Crystal record: Cu6SeTe5 (Cm)

This crystal was built from Cu6SeS5 (Cm; itself made from CuS by substitution) by replacing S by Te.

Structure relaxed by PBEsol in the program VASP. Relaxed separately: the machine-learned potential MACE-MPA-0.

Computing times, on virtual CPUs of a shared Intel Xeon server
Method | k-points | One run
PBEsol (VASP) | 8×8×2 | 3.7 min on 6 CPUs
MACE-MPA-0 | n/a | under 1 s on 1 CPU
One run is the wall time to compute the 12-atom cell from scratch, at fixed geometry with those k-points, plus any analysis of its bands, orbitals and charges, which differs between methods.

A machine-learned potential finds that this structure, once disturbed, distorts and gains at least 27 meV per atom. The density of states is a broadened average over interpolated bands, and can be 20% or more from the value at the Fermi level itself.

Method | Formation energy (eV/atom) | Volume per atom (Å³) | Density of states within 0.4 eV of E_F (states/eV per atom)
PBEsol | −0.006 | 22.88 | 0.38
MACE-MPA-0 | −0.063 | 24.37 | n/a

It has no band gap in PBEsol, and the states at the Fermi level are mainly Cu d and Te p. Local-orbital AM05 in the program SIESTA disagrees on the formation energy, giving 0.148 eV/atom. rSCAN in the program GPAW has no result, as it relaxes the crystal to another structure.

At 0 K, MACE-MPA-0 finds a vibration that is very soft or unstable.

The crystal is monoclinic (Cm). Its primitive cell in fractional coordinates:
a, b, c = 4.246, 4.246, 18.081 Å; α, β, γ = 89°, 89°, 57.4°
Te 0.2722 0.2722 0.2511
Te 0.9595 0.9595 0.9184
Te 0.7797 0.7797 0.7426
Te 0.9876 0.9876 0.0726
Te 0.9721 0.9721 0.5674
Cu 0.358 0.358 0.3934
Cu 0.6329 0.6329 0.8756
Cu 0.3121 0.3121 0.1107
Cu 0.4573 0.4573 0.7428
Cu 0.6418 0.6418 0.6102
Cu 0.5968 0.5968 0.2922
Se 0.0301 0.0301 0.4229